Relaxed structures: Hf2SnGeO8

One point defect at a time was put into Hf2SnGeO8: O vacancy (next to 2 Hf and 1 Sn); O vacancy (next to 1 Ge, 1 Hf and 1 Sn); O interstitial. The perfect cell has 36 atoms. Its lattice was held, and the atoms relaxed.

Hf2SnGeO8 (Immm), relaxed in r2SCAN:
{"group": "Immm", "cell": {"a": 6.251, "b": 6.658, "c": 6.71}, "sites": [["Ge", "2b", 0, 0.5, 0.5], ["Hf", "4f", 0.2496, 0, 0.5], ["O", "4g", 0, 0.3014, 0], ["O", "4h", 0, 0.2062, 0.5], ["O", "8m", 0.2315, 0.5, 0.3122], ["Sn", "2a", 0, 0, 0]]}

A neutral O vacancy (next to 2 Hf and 1 Sn) in Hf2SnGeO8 (Immm), 36-atom cell, relaxed in r2SCAN:
{"group": "Imm2", "cell": {"a": 6.71, "b": 18.753, "c": 6.658}, "sites": [["Ge", "2b", 0, 0.5, 0.0051], ["Ge", "4d", 0, 0.1659, 0.9931], ["Hf", "4d", 0, 0.0858, 0.4707], ["Hf", "4d", 0, 0.251, 0.5117], ["Hf", "4d", 0, 0.4171, 0.5073], ["O", "2a", 0, 0, 0.3003], ["O", "2b", 0, 0.5, 0.3], ["O", "2b", 0, 0.5, 0.7146], ["O", "4d", 0, 0.164, 0.7025], ["O", "4d", 0, 0.1696, 0.2939], ["O", "4d", 0, 0.3328, 0.3087], ["O", "4d", 0, 0.334, 0.7081], ["O", "8e", 0.1877, 0.2441, 0.0001], ["O", "8e", 0.1896, 0.0917, 0.0039], ["O", "8e", 0.1906, 0.4236, 0.009], ["Sn", "2a", 0, 0, 0.9194], ["Sn", "4d", 0, 0.3331, 0.0098]]}

A neutral O vacancy (next to 2 Hf and 1 Sn) in Hf2SnGeO8 (Immm), 36-atom cell, relaxed in PBEsol:
{"group": "Imm2", "cell": {"a": 6.714, "b": 18.745, "c": 6.668}, "sites": [["Ge", "2b", 0, 0.5, 0.9948], ["Ge", "4d", 0, 0.1658, 0.0072], ["Hf", "4d", 0, 0.0861, 0.5305], ["Hf", "4d", 0, 0.251, 0.4873], ["Hf", "4d", 0, 0.4172, 0.4926], ["O", "2a", 0, 0, 0.6978], ["O", "2b", 0, 0.5, 0.2862], ["O", "2b", 0, 0.5, 0.6988], ["O", "4d", 0, 0.1636, 0.2989], ["O", "4d", 0, 0.1701, 0.7057], ["O", "4d", 0, 0.3327, 0.6899], ["O", "4d", 0, 0.3341, 0.2923], ["O", "8e", 0.1884, 0.2441, 0.0003], ["O", "8e", 0.1903, 0.0915, 0.9961], ["O", "8e", 0.1915, 0.4235, 0.9902], ["Sn", "2a", 0, 0, 0.0848], ["Sn", "4d", 0, 0.3331, 0.9896]]}

A neutral O vacancy (next to 1 Ge, 1 Hf and 1 Sn) in Hf2SnGeO8 (Immm), 36-atom cell, relaxed in r2SCAN:
35
Lattice="0 6.6582 0 -6.7101 0 0 -3.355 3.3291 9.3765" pbc="T T T"
Ge -3.375 3.329 0.018
Sn -6.628 6.658 0.072
O -4.717 3.329 1.327
O -2.154 3.329 1.388
Hf -6.879 3.329 1.532
Hf -3.303 6.658 1.568
O -5.406 6.658 1.718
O -1.217 6.658 1.685
O -3.295 1.325 3.118
O -6.755 1.954 3.121
O -6.755 4.704 3.121
O -3.295 5.333 3.118
Ge -6.691 6.658 3.144
Sn -3.956 3.329 3.292
Hf -6.946 3.329 4.65
O -7.935 6.658 4.603
O -5.415 6.658 4.55
Hf -3.311 6.658 4.638
O -2.19 3.329 4.898
O -6.606 4.627 6.188
O -3.368 5.245 6.239
Sn -6.65 6.658 6.247
O -3.368 8.071 6.239
O -6.606 8.69 6.188
Ge -3.164 3.329 6.433
O -4.505 3.329 7.718
O -8.682 3.329 7.788
Hf -6.565 3.329 7.811
Hf -3.341 6.658 7.796
O -7.954 6.658 7.872
O -5.428 6.658 7.9
O -6.676 4.686 9.342
O -3.368 5.327 9.344
O -3.368 7.99 9.344
O -6.676 8.63 9.342

A neutral O vacancy (next to 1 Ge, 1 Hf and 1 Sn) in Hf2SnGeO8 (Immm), 36-atom cell, relaxed in PBEsol:
35
Lattice="0 6.6684 0 -6.7142 0 0 -3.3571 3.3342 9.3727" pbc="T T T"
Ge -3.38 3.334 0.017
Sn -6.633 6.668 0.07
O -4.738 3.334 1.314
O -2.169 3.334 1.412
Hf -6.887 3.334 1.533
Hf -3.302 6.668 1.568
O -5.401 6.668 1.715
O -1.218 6.668 1.688
O -3.297 1.318 3.117
O -6.743 1.968 3.122
O -6.743 4.7 3.122
O -3.297 5.351 3.117
Ge -6.687 6.668 3.143
Sn -3.947 3.334 3.271
O -7.94 6.668 4.599
O -5.41 6.668 4.552
Hf -3.31 6.668 4.637
Hf -6.949 3.334 4.652
O -2.183 3.334 4.889
O -6.602 4.628 6.186
O -3.374 5.262 6.235
Sn -6.653 6.668 6.246
O -3.374 8.075 6.235
O -6.602 8.708 6.186
Ge -3.175 3.334 6.422
O -4.516 3.334 7.717
O -8.686 3.334 7.783
Hf -6.573 3.334 7.811
Hf -3.346 6.668 7.791
O -7.967 6.668 7.866
O -5.43 6.668 7.903
O -6.68 4.688 9.34
O -3.382 5.341 9.34
O -3.382 7.996 9.34
O -6.68 8.649 9.34

A neutral O interstitial in Hf2SnGeO8 (Immm), 36-atom cell, relaxed in r2SCAN:
37
Lattice="0 6.6582 0 -6.7101 0 0 -3.355 3.3291 9.3765" pbc="T T T"
O -6.672 4.63 0.019
Sn -6.695 6.639 0.043
O -2.029 3.305 1.32
O -4.559 3.263 1.368
Hf -3.367 6.552 1.534
Hf -6.623 3.277 1.559
O -1.281 6.55 1.647
O -5.46 6.659 1.713
Sn -3.202 3.229 2.962
O -3.217 1.21 3.056
O -6.947 1.899 3.066
O -6.758 4.664 3.113
O -3.391 5.234 3.122
Ge -6.784 6.632 3.118
O -4.825 2.759 4.155
O -5.49 6.618 4.544
O -8.015 6.599 4.569
Hf -6.808 3.306 4.675
Hf -3.399 6.611 4.67
O -2.186 3.281 4.789
O -4.729 3.741 5.204
Sn -6.748 6.62 6.218
O -3.405 8.043 6.219
O -6.707 8.633 6.222
O -6.899 4.624 6.27
O -3.245 5.302 6.3
Ge -3.271 3.334 6.363
O -8.772 3.25 7.75
Hf -6.655 3.3 7.799
O -4.58 3.33 7.767
Hf -3.347 6.683 7.811
O -5.446 6.591 7.864
O -7.968 6.657 7.903
Ge -6.692 6.604 9.297
O -6.698 8.557 9.324
O -6.706 4.641 9.367
O -10.032 5.318 9.35

A neutral O interstitial in Hf2SnGeO8 (Immm), 36-atom cell, relaxed in PBEsol:
37
Lattice="0 6.6684 0 -6.7142 0 0 -3.3571 3.3342 9.3727" pbc="T T T"
O -6.675 4.632 0.02
Sn -6.701 6.651 0.045
O -2.022 3.313 1.316
O -4.564 3.267 1.368
Hf -3.372 6.558 1.533
Hf -6.624 3.283 1.56
O -1.289 6.558 1.647
O -5.461 6.672 1.714
Sn -3.196 3.232 2.959
O -3.22 1.206 3.056
O -6.955 1.911 3.065
O -6.761 4.665 3.111
O -3.394 5.247 3.122
Ge -6.791 6.643 3.118
O -4.826 2.759 4.158
O -5.491 6.629 4.542
O -8.027 6.61 4.568
Hf -6.809 3.311 4.673
Hf -3.404 6.621 4.67
O -2.18 3.284 4.787
O -4.735 3.753 5.192
Sn -6.754 6.63 6.215
O -3.407 8.048 6.215
O -6.709 8.652 6.221
O -6.907 4.626 6.268
O -3.249 5.315 6.296
Ge -3.272 3.34 6.362
O -8.772 3.253 7.751
Hf -6.659 3.306 7.797
O -4.587 3.336 7.765
Hf -3.35 6.695 7.807
O -5.445 6.598 7.859
O -7.978 6.667 7.898
O -10.038 5.333 9.345
Ge -6.696 6.612 9.291
O -6.704 8.576 9.318
O -6.71 4.64 9.367
